Crystal record: CrNiTe2 (Imm2)

The starting structure is that of CrTe (P6_3/mmc), with 1/2 of the Cr replaced by Ni in one ordered arrangement.

How was it computed?
PBE: plane-wave DFT (VASP), gave the structure
SevenNet-l3i5: machine-learned potential, relaxed for itself

Computing times, on virtual CPUs of a shared server
Method | k-points | One run
PBE (VASP) | 9×9×9 | 5 min on 12 CPUs
SevenNet-l3i5 | n/a | under 1 s on 1 CPU
One run is the wall time to compute the 8-atom cell from scratch, at fixed geometry with those k-points, plus any analysis of its bands, orbitals and charges, which differs between methods.

The density of states is a broadened average over interpolated bands, and can be 20% or more from the value at the Fermi level itself. Bulk CrNiTe2 was computed with parallel spins. At its relaxed geometry under PBE, one antiparallel start ends within 15 meV per magnetic atom, so the true order is left open.

What does the calculation predict?
Formation energy (eV/atom): PBE gives −0.077, SevenNet-l3i5 gives −0.142
Spin moment per atom (μB): PBE gives 0.77
Volume per atom (Å³): PBE gives 20.31, SevenNet-l3i5 gives 20.16
Bulk modulus (GPa): SevenNet-l3i5 gives 74
Density of states at E_F (states/eV per atom): PBE gives 0.78

It has no band gap in PBE, and the states at the Fermi level are mainly Ni d and Cr d.

What is known of its stability?
At 0 K, SevenNet-l3i5 finds no imaginary vibration in a supercell of 32 atoms.

Where are the atoms?
The crystal is orthorhombic (Imm2). Its primitive cell in POSCAR format:
CrNiTe2
1.0
-4.0108 0 0
0 0 -7.1234
2.0054 -5.6875 -3.5617
Cr Ni Te
2 2 4
Direct
0.3678 0.6412 0.7355
0.6322 0.3767 0.2645
0.1208 0.8636 0.2416
0.8792 0.1052 0.7584
0.7418 0.9268 0.4836
0.5 0.8375 0
0.2582 0.4104 0.5164
0 0.3386 0